Relaxed structures: WNi3

Films of WNi3 with (0001) faces were cut to different thicknesses. Each has the bulk's composition, and bare surfaces. The in-plane lattice was held at the bulk's, and all atoms relaxed.

The (0001) surface of WNi3 (P63/mmc), 4.2 Å film, relaxed in r2SCAN (VASP):
8
Lattice="5.0396 0 0 -2.5198 4.3644 0 0 0 15.1092" pbc="T T F"
Ni 1.256 0.725 6.456
Ni 3.784 0.725 6.456
Ni 2.52 2.914 6.456
W 0 2.91 6.718
W 2.52 1.455 8.392
Ni 0 1.45 8.654
Ni -1.264 3.639 8.654
Ni 1.264 3.639 8.654

The (0001) surface of WNi3 (P63/mmc), 4.2 Å film, relaxed in PBEsol (VASP):
8
Lattice="5.0269 0 0 -2.5135 4.3534 0 0 0 15.1092" pbc="T T F"
Ni 1.252 0.723 6.474
Ni 3.775 0.723 6.474
Ni 2.513 2.908 6.474
W 0 2.902 6.702
W 2.513 1.451 8.407
Ni 0 1.445 8.636
Ni -1.262 3.631 8.636
Ni 1.262 3.631 8.636

The (0001) surface of WNi3 (P63/mmc), 6.3 Å film, relaxed in r2SCAN (VASP):
12
Lattice="5.0396 0 0 -2.5198 4.3644 0 0 0 17.2185" pbc="T T F"
Ni 1.255 0.725 6.54
Ni 3.784 0.725 6.54
W 0 2.91 6.541
Ni 2.52 2.915 6.54
Ni 0 1.465 8.609
W 2.52 1.455 8.609
Ni -1.251 3.632 8.609
Ni 1.251 3.632 8.609
Ni 1.255 0.725 10.678
Ni 3.784 0.725 10.678
W 0 2.91 10.678
Ni 2.52 2.915 10.678

The (0001) surface of WNi3 (P63/mmc), 6.3 Å film, relaxed in PBEsol (VASP):
12
Lattice="5.0269 0 0 -2.5135 4.3534 0 0 0 17.2185" pbc="T T F"
Ni 1.253 0.724 6.551
Ni 3.774 0.724 6.551
W 0 2.902 6.55
Ni 2.513 2.906 6.551
Ni 0 1.461 8.609
W 2.513 1.451 8.609
Ni -1.248 3.623 8.609
Ni 1.248 3.623 8.609
Ni 1.253 0.724 10.667
Ni 3.774 0.724 10.667
W 0 2.902 10.668
Ni 2.513 2.906 10.667
